Relaxed structures: ScSb3Se6

One point defect at a time was put into ScSb3Se6: Sb vacancy (site 1 of 3); Sb vacancy (site 2 of 3); Se-on-Sb antisite (site 3 of 3). The perfect cell has 30 atoms. Its lattice was held, and the atoms relaxed.

ScSb3Se6 (Cm), relaxed in r2SCAN+D3(BJ):
{"group": "Cm", "cell": {"a": 6.891, "b": 3.979, "c": 19.348, "beta": 96.82}, "sites": [["Sb", "2a", 0.1977, 0, 0.5934], ["Sb", "2a", 0.2, 0.5, 0.1004], ["Sb", "2a", 0.301, 0, 0.903], ["Sc", "2a", 0.3009, 0.5, 0.4024], ["Se", "2a", 0.107, 0.5, 0.821], ["Se", "2a", 0.112, 0, 0.3355], ["Se", "2a", 0.3909, 0.5, 0.673], ["Se", "2a", 0.3935, 0, 0.181], ["Se", "2a", 0.497, 0, 0.4902], ["Se", "2a", 0.4999, 0.5, 0.0001]]}

ScSb3Se6 (Cm), relaxed in rVV10:
{"group": "Cm", "cell": {"a": 7.037, "b": 4.063, "c": 19.294, "beta": 96.98}, "sites": [["Sb", "2a", 0.1984, 0, 0.5961], ["Sb", "2a", 0.201, 0.5, 0.1027], ["Sb", "2a", 0.3004, 0, 0.9001], ["Sc", "2a", 0.3004, 0.5, 0.4012], ["Se", "2a", 0.1055, 0.5, 0.8159], ["Se", "2a", 0.1111, 0, 0.3337], ["Se", "2a", 0.3922, 0.5, 0.6774], ["Se", "2a", 0.3948, 0, 0.1849], ["Se", "2a", 0.4964, 0, 0.4889], ["Se", "2a", 0.4997, 0.5, 0.9991]]}

ScSb3Se6 (Cm), relaxed in r2SCAN+D3(BJ)-ATM:
{"group": "Cm", "cell": {"a": 6.9, "b": 3.984, "c": 19.445, "beta": 96.79}, "sites": [["Sb", "2a", 0.1989, 0.5, 0.0965], ["Sb", "2a", 0.3001, 0, 0.9], ["Sb", "2a", 0.3025, 0.5, 0.407], ["Sc", "2a", 0.199, 0, 0.5973], ["Se", "2a", 0.0001, 0, 0.9998], ["Se", "2a", 0.0029, 0.5, 0.5098], ["Se", "2a", 0.1068, 0.5, 0.8199], ["Se", "2a", 0.1094, 0, 0.328], ["Se", "2a", 0.3877, 0.5, 0.6637], ["Se", "2a", 0.3927, 0, 0.1781]]}

A neutral Sb vacancy (site 1 of 3) in ScSb3Se6 (Cm), 30-atom cell, spin-polarized, relaxed in r2SCAN+D3(BJ):
29
Lattice="-5.9678 -3.4455 0 5.9678 -3.4455 0 1.9893 1.1485 19.2116" pbc="T T T"
Se 2.038 -3.47 0.098
Se -1.986 -3.391 0.098
Se -0.033 -0.019 0.097
Sb -3.997 -2.308 1.815
Sb 0.026 -2.307 1.811
Sb 3.983 -2.27 1.811
Se -0.02 -4.576 3.422
Se 1.995 -1.175 3.422
Se -1.958 -1.13 3.371
Se 1.983 -3.452 6.45
Se -1.998 -3.448 6.45
Se -0.007 -0.004 6.452
Sc -3.986 -2.301 7.738
Sc -0.007 -2.302 7.736
Sc 3.971 -2.3 7.736
Se -0.008 -4.587 9.425
Se -2.004 -1.157 9.427
Se 1.992 -1.159 9.425
Sb -1.996 -3.449 11.424
Sb 1.983 -3.449 11.424
Sb -0.007 -0.004 11.405
Se -4.001 -2.31 12.946
Se -0.007 -2.282 12.946
Se 3.988 -2.311 12.946
Se 0.009 -4.439 15.89
Se -2.102 -1.214 15.899
Se 2.128 -1.218 15.89
Sb -1.979 -3.44 17.254
Sb 1.999 -3.44 17.254

A neutral Sb vacancy (site 1 of 3) in ScSb3Se6 (Cm), 30-atom cell, spin-polarized, relaxed in rVV10:
29
Lattice="-6.094 -3.5184 0 6.094 -3.5184 0 2.0313 1.1728 19.1512" pbc="T T T"
Se -2.027 -3.493 0.067
Se 2.056 -3.527 0.067
Se -0.015 -0.008 0.064
Sb -4.084 -2.358 1.834
Sb 0.027 -2.357 1.831
Sb 4.066 -2.316 1.831
Se -2.018 -1.165 3.443
Se -0.004 -4.684 3.477
Se 2.036 -1.18 3.477
Se -2.04 -3.52 6.409
Se 2.026 -3.526 6.409
Se -0.01 -0.006 6.415
Sc -0.006 -2.352 7.703
Sc -4.07 -2.35 7.704
Sc 4.055 -2.347 7.703
Se -0.008 -4.681 9.388
Se -2.049 -1.183 9.391
Se 2.036 -1.185 9.388
Sb -0.007 -0.004 11.446
Sb -2.036 -3.52 11.46
Sb 2.028 -3.521 11.46
Se -4.085 -2.358 13.017
Se 4.07 -2.36 13.017
Se -0.008 -2.332 13.017
Se 0.012 -4.619 15.706
Se -2.069 -1.195 15.716
Se 2.1 -1.199 15.706
Sb -2.019 -3.512 17.077
Sb 2.043 -3.511 17.077

A neutral Sb vacancy (site 1 of 3) in ScSb3Se6 (Cm), 30-atom cell, spin-polarized, relaxed in r2SCAN+D3(BJ)-ATM:
29
Lattice="-5.9755 -3.45 0 5.9755 -3.45 0 1.9918 1.15 19.3082" pbc="T T T"
Se 2.029 -3.493 0.117
Se -2.01 -3.396 0.117
Se -0.011 -0.006 0.113
Sb -4.01 -2.315 1.826
Sb 0.012 -2.315 1.822
Sb 3.977 -2.282 1.822
Se -0.108 -4.542 3.424
Se 1.988 -1.272 3.424
Se -1.89 -1.091 3.381
Se -2.003 -3.451 6.497
Se 1.985 -3.459 6.497
Se -0.005 -0.003 6.501
Sc -3.991 -2.304 7.785
Sc -0.007 -2.305 7.779
Sc 3.976 -2.303 7.779
Se -0.008 -4.592 9.471
Se -2.005 -1.158 9.473
Se 1.995 -1.161 9.471
Sb -0.007 -0.004 11.449
Sb -1.998 -3.453 11.467
Sb 1.986 -3.454 11.467
Se -4.005 -2.312 12.987
Se -0.007 -2.286 12.986
Se 3.993 -2.313 12.986
Se 0.021 -4.425 15.977
Se -2.098 -1.211 15.997
Se 2.154 -1.219 15.977
Sb -1.968 -3.437 17.344
Sb 2.015 -3.436 17.344

A neutral Sb vacancy (site 2 of 3) in ScSb3Se6 (Cm), 30-atom cell, relaxed in r2SCAN+D3(BJ):
29
Lattice="-5.9678 -3.4455 0 5.9678 -3.4455 0 1.9893 1.1485 19.2116" pbc="T T T"
Sb -3.986 -2.301 1.989
Sb 3.971 -2.301 1.989
Se -0.007 -4.752 3.326
Se 3.838 -4.521 3.326
Se 2.114 -1.076 3.327
Se -1.979 -3.439 6.453
Se 1.987 -3.438 6.454
Se 0.005 -0.006 6.454
Sc -3.974 -2.295 7.726
Sc 0.003 -2.295 7.736
Sc 3.983 -2.294 7.726
Se 0.004 -4.595 9.429
Se 3.98 -4.59 9.429
Se 1.998 -1.144 9.433
Sb -1.986 -3.444 11.407
Sb 1.993 -3.444 11.407
Sb 0.003 0.002 11.407
Se -3.975 -2.297 12.938
Se 0.005 -2.294 12.939
Se 3.98 -2.295 12.938
Se -0.001 -4.596 15.806
Se 3.977 -4.594 15.806
Se 1.986 -1.15 15.851
Sb 1.987 -3.469 17.436
Sb -1.972 -3.435 17.435
Sb 5.946 -3.436 17.436
Se 0.033 -2.278 19.14
Se 3.94 -2.279 19.139
Se 1.986 1.106 19.139

A neutral Sb vacancy (site 2 of 3) in ScSb3Se6 (Cm), 30-atom cell, relaxed in rVV10:
29
Lattice="-6.094 -3.5184 0 6.094 -3.5184 0 2.0313 1.1728 19.1512" pbc="T T T"
Sb -4.076 -2.354 2.089
Sb 4.049 -2.353 2.089
Se -0.012 -4.787 3.425
Se 3.974 -4.653 3.425
Se 2.095 -1.136 3.43
Se -2.018 -3.51 6.387
Se 2.026 -3.508 6.389
Se 0.006 -0.01 6.389
Sc -4.058 -2.343 7.667
Sc 0.001 -2.345 7.682
Sc 4.068 -2.342 7.667
Se 0.004 -4.692 9.36
Se 4.064 -4.687 9.36
Se 2.044 -1.166 9.366
Sb -2.03 -3.518 11.417
Sb 2.035 -3.517 11.416
Sb 6.097 -3.516 11.416
Se -4.061 -2.347 12.981
Se 0.007 -2.341 12.981
Se 4.062 -2.343 12.981
Se -0.003 -4.688 15.643
Se -2.03 -1.177 15.643
Se 2.036 -1.17 15.689
Sb -2.004 -3.503 17.321
Sb 2.031 -3.547 17.319
Sb 6.069 -3.504 17.319
Se 0.037 -2.324 19.061
Se 4.028 -2.33 19.059
Se 2.028 1.135 19.059

A neutral Sb vacancy (site 2 of 3) in ScSb3Se6 (Cm), 30-atom cell, relaxed in r2SCAN+D3(BJ)-ATM:
29
Lattice="-5.9755 -3.45 0 5.9755 -3.45 0 1.9918 1.15 19.3082" pbc="T T T"
Sb -3.992 -2.305 1.989
Sb 3.976 -2.305 1.989
Se -0.007 -4.769 3.33
Se 3.834 -4.522 3.33
Se 2.127 -1.072 3.331
Se -1.982 -3.444 6.504
Se 1.99 -3.443 6.505
Se 0.005 -0.005 6.505
Sc -3.979 -2.298 7.775
Sc 0.003 -2.298 7.784
Sc 3.988 -2.298 7.775
Se 0.004 -4.6 9.48
Se 3.985 -4.597 9.48
Se 2 -1.145 9.483
Sb -1.989 -3.448 11.457
Sb 1.996 -3.448 11.457
Sb 0.003 0.002 11.457
Se -3.981 -2.3 12.987
Se 0.005 -2.297 12.988
Se 3.985 -2.298 12.987
Se 0 -4.601 15.898
Se 3.982 -4.6 15.898
Se 1.989 -1.151 15.944
Sb 1.989 -3.474 17.527
Sb -1.973 -3.439 17.527
Sb 5.954 -3.44 17.527
Se 0.032 -2.281 19.231
Se 3.947 -2.283 19.23
Se 1.988 1.11 19.23

A neutral Se-on-Sb antisite (site 3 of 3) in ScSb3Se6 (Cm), 30-atom cell, relaxed in r2SCAN+D3(BJ):
30
Lattice="-5.9678 -3.4455 0 5.9678 -3.4455 0 1.9893 1.1485 19.2116" pbc="T T T"
Se -1.99 -3.451 0.002
Se 1.984 -3.444 0.002
Se 0.001 0.001 0.013
Sb -3.98 -2.298 1.934
Sb -0.005 -2.294 1.931
Sb 3.979 -2.302 1.931
Se -0.001 -4.601 3.481
Se -1.985 -1.146 3.489
Se 1.982 -1.146 3.481
Se -1.988 -3.445 6.362
Se 1.991 -3.445 6.362
Se 0.003 0.002 6.432
Sc -3.953 -2.282 7.688
Sc 0.002 -2.325 7.687
Sc 3.956 -2.281 7.687
Se 0.001 -4.553 9.339
Se -2.022 -1.168 9.337
Se 2.025 -1.169 9.339
Sb -1.985 -3.444 11.185
Sb 1.993 -3.443 11.185
Se 0.005 0.003 12.512
Se 0.005 -2.538 12.876
Se -3.77 -2.177 12.877
Se 3.773 -2.173 12.876
Se -0.004 -4.606 15.773
Se -1.981 -1.144 15.771
Se 1.976 -1.146 15.773
Sb -1.99 -3.449 17.349
Sb 1.987 -3.444 17.349
Sb -0.006 -0.003 17.334

A neutral Se-on-Sb antisite (site 3 of 3) in ScSb3Se6 (Cm), 30-atom cell, relaxed in rVV10:
30
Lattice="-6.094 -3.5184 0 6.094 -3.5184 0 2.0313 1.1728 19.1512" pbc="T T T"
Sb 4.061 -2.35 1.971
Sb -4.063 -2.346 1.973
Sb -0.005 -2.345 1.971
Se -0.001 -4.697 3.548
Se 2.026 -1.171 3.548
Se -2.029 -1.172 3.555
Se -2.031 -3.518 6.318
Se 2.032 -3.518 6.318
Se 0.004 0.002 6.378
Sc 0.001 -2.371 7.65
Sc -4.039 -2.332 7.651
Sc 4.041 -2.333 7.65
Se 0.001 -4.658 9.288
Se -2.058 -1.188 9.285
Se 2.06 -1.189 9.288
Sb -2.027 -3.517 11.203
Sb 2.034 -3.515 11.203
Se 0.005 0.003 12.426
Se 0.005 -2.564 12.916
Se -3.871 -2.235 12.916
Se 3.876 -2.232 12.916
Se -0.003 -4.698 15.631
Se -2.029 -1.171 15.629
Se 2.023 -1.172 15.631
Sb -2.033 -3.52 17.24
Sb 2.029 -3.519 17.24
Sb -0.005 -0.003 17.226
Se -0.001 -2.348 19.14
Se 4.06 -2.345 19.14
Se 2.031 1.173 19.146

A neutral Se-on-Sb antisite (site 3 of 3) in ScSb3Se6 (Cm), 30-atom cell, relaxed in r2SCAN+D3(BJ)-ATM:
30
Lattice="-5.9755 -3.45 0 5.9755 -3.45 0 1.9918 1.15 19.3082" pbc="T T T"
Se -1.993 -3.455 0.003
Se 1.987 -3.449 0.003
Se 0.001 0.001 0.016
Sb -3.986 -2.301 1.936
Sb -0.005 -2.297 1.934
Sb 3.984 -2.305 1.934
Se -0.002 -4.608 3.483
Se -1.988 -1.148 3.491
Se 1.984 -1.148 3.483
Se -1.991 -3.449 6.407
Se 1.993 -3.449 6.407
Se 0.003 0.002 6.479
Sc -3.957 -2.284 7.731
Sc 0.002 -2.328 7.73
Sc 3.96 -2.284 7.73
Se 0.001 -4.555 9.386
Se -2.028 -1.171 9.383
Se 2.031 -1.171 9.386
Sb -1.988 -3.449 11.233
Sb 1.995 -3.447 11.233
Se 0.005 0.003 12.567
Se 0.005 -2.54 12.925
Se -3.775 -2.18 12.926
Se 3.778 -2.176 12.925
Se -0.005 -4.611 15.87
Se -1.984 -1.145 15.869
Se 1.98 -1.149 15.87
Sb -1.992 -3.453 17.446
Sb 1.989 -3.448 17.446
Sb -0.007 -0.004 17.429
